Relaxed structures: SrPd4In

In SrPd4In, one Pd atom in 16 was replaced by Co, Cu or Au. All runs used one cell of 24 atoms, in which the atoms and the lattice relaxed.

SrPd4In (F-43m), relaxed in PBEsol:
{"group": "F-43m", "cell": {"a": 7.602}, "sites": [["In", "4c", 0.25, 0.25, 0.25], ["Pd", "16e", 0.1243, 0.1243, 0.6243], ["Sr", "4a", 0, 0, 0]]}

SrPd4In (F-43m), relaxed in r2SCAN+rVV10:
{"group": "F-43m", "cell": {"a": 7.632}, "sites": [["In", "4c", 0.25, 0.25, 0.25], ["Pd", "16e", 0.1242, 0.1242, 0.6242], ["Sr", "4a", 0, 0, 0]]}

SrPd4In (F-43m), relaxed in HSE06:
{"group": "F-43m", "cell": {"a": 7.693}, "sites": [["In", "4c", 0.25, 0.25, 0.25], ["Pd", "16e", 0.1242, 0.1242, 0.6242], ["Sr", "4a", 0, 0, 0]]}

Co substituting for Pd in SrPd4In (F-43m), 1 in 16, spin-polarized, relaxed in r2SCAN:
{"group": "R3m", "cell": {"a": 10.883, "c": 13.179}, "sites": [["Co", "3a", 0, 0, 0.6278], ["In", "3a", 0, 0, 0.2325], ["In", "9b", 0.0086, 0.5043, 0.2561], ["Pd", "9b", 0.0844, 0.1688, 0.783], ["Pd", "9b", 0.1673, 0.0837, 0.473], ["Pd", "9b", 0.1686, 0.3371, 0.9561], ["Pd", "18c", 0.0854, 0.4179, 0.7892], ["Sr", "3a", 0, 0, 0.9884], ["Sr", "9b", 0.0119, 0.506, 0.0038]]}

Co substituting for Pd in SrPd4In (F-43m), 1 in 16, spin-polarized, relaxed in PBEsol:
{"group": "R3m", "cell": {"a": 10.764, "c": 13.022}, "sites": [["Co", "3a", 0, 0, 0.6245], ["In", "3a", 0, 0, 0.2407], ["In", "9b", 0.0075, 0.5038, 0.2544], ["Pd", "9b", 0.0008, 0.5004, 0.6236], ["Pd", "9b", 0.0837, 0.1674, 0.7822], ["Pd", "9b", 0.1658, 0.0829, 0.4689], ["Pd", "18c", 0.0843, 0.4166, 0.7912], ["Sr", "3a", 0, 0, 0.9925], ["Sr", "9b", 0.0078, 0.5039, 0.0027]]}

Co substituting for Pd in SrPd4In (F-43m), 1 in 16, spin-polarized, relaxed in r2SCAN+rVV10:
{"group": "R3m", "cell": {"a": 10.83, "c": 13.08}, "sites": [["Co", "3a", 0, 0, 0.6276], ["In", "3a", 0, 0, 0.2373], ["In", "9b", 0.0064, 0.5032, 0.2551], ["Pd", "9b", 0.0842, 0.1685, 0.784], ["Pd", "9b", 0.1668, 0.0834, 0.4715], ["Pd", "9b", 0.1689, 0.3378, 0.9561], ["Pd", "18c", 0.085, 0.4175, 0.7892], ["Sr", "3a", 0, 0, 0.9908], ["Sr", "9b", 0.0099, 0.5049, 0.0031]]}

Co substituting for Pd in SrPd4In (F-43m), 1 in 16, spin-polarized, relaxed in HSE06:
{"group": "R3m", "cell": {"a": 10.921, "c": 13.244}, "sites": [["Co", "3a", 0, 0, 0.6305], ["In", "3a", 0, 0, 0.2296], ["In", "9b", 0.0082, 0.5041, 0.2567], ["Pd", "9b", 0.0847, 0.1695, 0.7856], ["Pd", "9b", 0.1681, 0.084, 0.4754], ["Pd", "9b", 0.1718, 0.3436, 0.9553], ["Pd", "18c", 0.0858, 0.4185, 0.7869], ["Sr", "3a", 0, 0, 0.9873], ["Sr", "9b", 0.0127, 0.5063, 0.0041]]}

Cu substituting for Pd in SrPd4In (F-43m), 1 in 16, relaxed in r2SCAN:
{"group": "R3m", "cell": {"a": 10.884, "c": 13.139}, "sites": [["Cu", "3a", 0, 0, 0.6282], ["In", "3a", 0, 0, 0.2369], ["In", "9b", 0.0067, 0.5034, 0.2554], ["Pd", "9b", 0.0844, 0.1689, 0.7846], ["Pd", "9b", 0.1664, 0.0832, 0.4716], ["Pd", "9b", 0.1695, 0.339, 0.9561], ["Pd", "18c", 0.0852, 0.4178, 0.7888], ["Sr", "3a", 0, 0, 0.9903], ["Sr", "9b", 0.0085, 0.5042, 0.0031]]}

Cu substituting for Pd in SrPd4In (F-43m), 1 in 16, relaxed in PBEsol:
{"group": "R3m", "cell": {"a": 10.792, "c": 12.98}, "sites": [["Cu", "3a", 0, 0, 0.626], ["In", "3a", 0, 0, 0.2471], ["In", "9b", 0.0017, 0.5008, 0.2533], ["Pd", "9b", 0.084, 0.168, 0.7856], ["Pd", "9b", 0.1655, 0.0827, 0.4666], ["Pd", "9b", 0.1679, 0.3359, 0.9566], ["Pd", "18c", 0.0844, 0.4168, 0.7901], ["Sr", "3a", 0, 0, 0.9957], ["Sr", "9b", 0.0041, 0.5021, 0.0014]]}

Cu substituting for Pd in SrPd4In (F-43m), 1 in 16, relaxed in r2SCAN+rVV10:
{"group": "R3m", "cell": {"a": 10.831, "c": 13.045}, "sites": [["Cu", "3a", 0, 0, 0.6277], ["In", "3a", 0, 0, 0.2417], ["In", "9b", 0.0045, 0.5022, 0.2544], ["Pd", "9b", 0.0843, 0.1685, 0.7853], ["Pd", "9b", 0.166, 0.083, 0.4699], ["Pd", "9b", 0.1695, 0.3389, 0.9562], ["Pd", "18c", 0.0848, 0.4173, 0.7889], ["Sr", "3a", 0, 0, 0.9927], ["Sr", "9b", 0.0065, 0.5033, 0.0024]]}

Cu substituting for Pd in SrPd4In (F-43m), 1 in 16, relaxed in HSE06:
{"group": "R3m", "cell": {"a": 10.922, "c": 13.204}, "sites": [["Cu", "3a", 0, 0, 0.6323], ["In", "3a", 0, 0, 0.233], ["In", "9b", 0.0068, 0.5034, 0.2565], ["Pd", "9b", 0.0848, 0.1696, 0.7874], ["Pd", "9b", 0.1674, 0.0837, 0.4763], ["Pd", "9b", 0.1746, 0.3492, 0.9547], ["Pd", "18c", 0.0855, 0.4183, 0.7849], ["Sr", "3a", 0, 0, 0.9887], ["Sr", "9b", 0.0102, 0.5051, 0.0038]]}

Au substituting for Pd in SrPd4In (F-43m), 1 in 16, relaxed in r2SCAN:
{"group": "R3m", "cell": {"a": 10.944, "c": 13.214}, "sites": [["Au", "3a", 0, 0, 0.6338], ["In", "3a", 0, 0, 0.2683], ["In", "9b", 0.1748, 0.3496, 0.5821], ["Pd", "9b", 0.084, 0.168, 0.8036], ["Pd", "9b", 0.1651, 0.0825, 0.4641], ["Pd", "9b", 0.1793, 0.3586, 0.953], ["Pd", "18c", 0.081, 0.4134, 0.781], ["Sr", "3a", 0, 0, 0.0106], ["Sr", "9b", 0.1682, 0.3364, 0.331]]}

Au substituting for Pd in SrPd4In (F-43m), 1 in 16, relaxed in PBEsol:
{"group": "R3m", "cell": {"a": 10.796, "c": 13.176}, "sites": [["Au", "3a", 0, 0, 0.6261], ["In", "3a", 0, 0, 0.2544], ["In", "9b", 0.1722, 0.3444, 0.5816], ["Pd", "9b", 0.0839, 0.1679, 0.7953], ["Pd", "9b", 0.1657, 0.0828, 0.458], ["Pd", "9b", 0.1684, 0.3368, 0.9572], ["Pd", "18c", 0.0834, 0.4157, 0.7905], ["Sr", "3a", 0, 0, 0.0044], ["Sr", "9b", 0.1672, 0.3343, 0.3319]]}

Au substituting for Pd in SrPd4In (F-43m), 1 in 16, relaxed in r2SCAN+rVV10:
{"group": "R3m", "cell": {"a": 10.863, "c": 13.175}, "sites": [["Au", "3a", 0, 0, 0.6323], ["In", "3a", 0, 0, 0.2615], ["In", "9b", 0.1733, 0.3467, 0.5819], ["Pd", "9b", 0.0841, 0.1682, 0.8015], ["Pd", "9b", 0.1653, 0.0827, 0.4632], ["Pd", "9b", 0.1768, 0.3536, 0.9543], ["Pd", "18c", 0.0821, 0.4146, 0.7836], ["Sr", "3a", 0, 0, 0.0073], ["Sr", "9b", 0.1677, 0.3353, 0.3316]]}

Au substituting for Pd in SrPd4In (F-43m), 1 in 16, relaxed in HSE06:
{"group": "R3m", "cell": {"a": 11.004, "c": 13.195}, "sites": [["Au", "3a", 0, 0, 0.6377], ["In", "3a", 0, 0, 0.2742], ["In", "9b", 0.1752, 0.3504, 0.583], ["Pd", "9b", 0.0839, 0.1678, 0.8076], ["Pd", "9b", 0.1652, 0.0826, 0.4674], ["Pd", "9b", 0.1845, 0.3691, 0.9508], ["Pd", "18c", 0.0798, 0.412, 0.7759], ["Sr", "3a", 0, 0, 0.0135], ["Sr", "9b", 0.1682, 0.3364, 0.3308]]}
